Computed properties of MgPd2As (Pnma)

The starting structure is a calculated one from the Alexandria database (agm005685602).

Method
Our DFT code relaxed the cell in r2SCAN, with our DFT code's soft PAW datasets, plane waves to 500 eV, Gaussian smearing of 0.1 eV. That geometry also served for the hybrid HSE06 (our DFT code). A copy was also relaxed with PBEsol (our DFT code) and the machine-learned potential PET-MAD-S 1.6.

Computing times, on virtual CPUs of a shared AMD EPYC server
Method | k-points | One run
r2SCAN (our DFT code) | 5×5×6 | 2.6 min on 2 CPUs
r2SCAN (VASP) | 5×5×6 | not given
PBEsol (our DFT code) | 5×5×6 | 2 min on 1 CPU
r2SCAN (our DFT code, second run) | 5×5×6 | 1.8 min on 1 CPU
HSE06 (our DFT code) | 5×5×6 | 3 min on 12 CPUs
HSEsol (our DFT code) | 5×5×6 | 1.8 min on 12 CPUs
PET-MAD-S 1.6 | n/a | under 1 s on 1 CPU
One run is the wall time to compute the 16-atom cell from scratch, at fixed geometry with those k-points, plus any analysis of its bands, orbitals and charges, which differs between methods.

HSE06 tends to make a metal's bands too wide and its moments too large, so a GGA is often nearer to measurement. The density of states is a broadened average over interpolated bands, and can be 20% or more from the value at the Fermi level itself.

Structure
data_MgPd2As
_symmetry_space_group_name_H-M 'Pnma'
_symmetry_Int_Tables_number 62
_cell_length_a 6.66
_cell_length_b 7.12
_cell_length_c 5.616
_cell_angle_alpha 90
_cell_angle_beta 90
_cell_angle_gamma 90
loop_
_atom_site_label
_atom_site_fract_x
_atom_site_fract_y
_atom_site_fract_z
Mg1 0.0166 0.25 0.1544
As1 0.1251 0.75 0.3681
Pd1 0.2012 0.0482 0.572

Properties
Formation energy (eV/atom): r2SCAN gives −0.585, PBEsol gives −0.583, PET-MAD-S 1.6 gives −0.607
Volume per atom (Å³): r2SCAN gives 16.64, PBEsol gives 16.34, PET-MAD-S 1.6 gives 16.72
Bulk modulus (GPa): PBEsol gives 120, PET-MAD-S 1.6 gives 116
Density of states within 0.4 eV of E_F (states/eV per atom): r2SCAN gives 0.31, HSE06 gives 0.25, PBEsol gives 0.33
Shear modulus (GPa): PBEsol gives 38, PET-MAD-S 1.6 gives 33
Debye temperature from elasticity (K): PBEsol gives 289, PET-MAD-S 1.6 gives 271

It has no band gap in r2SCAN. It has none in HSE06 or HSEsol either.

Stability
At 0 K, PBEsol finds no imaginary vibration at the zone centre.